Monoclinic Sc6SiS5 from first principles

The starting structure is a calculated one from the Alexandria database (agm006120773).

Method
Our DFT code relaxed the cell in r2SCAN, with our DFT code's soft PAW datasets, plane waves to 500 eV, Gaussian smearing of 0.1 eV. That geometry also served for the hybrid HSE06 (our DFT code). A copy was also relaxed with PBEsol (our DFT code) and the machine-learned potential PET-OMAD-S.

Computing times, on virtual CPUs of a shared AMD EPYC server
Method | k-points | One run
r2SCAN (our DFT code) | 6×6×5 | 82 s on 1 CPU
r2SCAN (VASP) | 6×6×5 | not given
PBEsol (our DFT code) | 6×6×5 | 53 s on 1 CPU
r2SCAN (our DFT code, second run) | 6×6×5 | 59 s on 1 CPU
HSE06 (our DFT code) | 6×6×5 | 73 s on 6 CPUs
PET-OMAD-S | n/a | under 1 s on 1 CPU
One run is the wall time to compute the 12-atom cell from scratch, at fixed geometry with those k-points, plus any analysis of its bands, orbitals and charges, which differs between methods.

The formation energy's elemental references include the S8 molecule. HSE06 tends to make a metal's bands too wide and its moments too large, so a GGA is often nearer to measurement. The density of states is a broadened average over interpolated bands, and can be 20% or more from the value at the Fermi level itself.

Structure
Monoclinic, C2/m (No. 12), with a = 6.437 Å, b = 11.167 Å, c = 6.450 Å, β = 109.4°
Si 2a (0, 0, 0)
S 2d (0, 1/2, 1/2), 4g (0, 0.3333, 0), 4h (0, 0.1681, 1/2)
Sc 4i (0.754, 0, 0.245), 8j (0.246, 0.1639, 0.247)

Properties
Formation energy (eV/atom): r2SCAN gives −1.951, PBEsol gives −1.825, PET-OMAD-S gives −1.840
Volume per atom (Å³): r2SCAN gives 18.22, PBEsol gives 17.52, PET-OMAD-S gives 17.55
Bulk modulus (GPa): PBEsol gives 102, PET-OMAD-S gives 99
Density of states within 0.4 eV of E_F (states/eV per atom): r2SCAN gives 0.43, HSE06 gives 0.35, PBEsol gives 0.42
Shear modulus (GPa): PBEsol gives 62, PET-OMAD-S gives 56
Debye temperature from elasticity (K): PBEsol gives 526, PET-OMAD-S gives 500
Highest phonon at Γ (cm⁻¹): PBEsol gives 383, PET-OMAD-S gives 383

It has no band gap in r2SCAN, and the states at the Fermi level are mainly Sc d. It has none in HSE06 either.

Stability
At 0 K, PBEsol finds no imaginary vibration at the zone centre.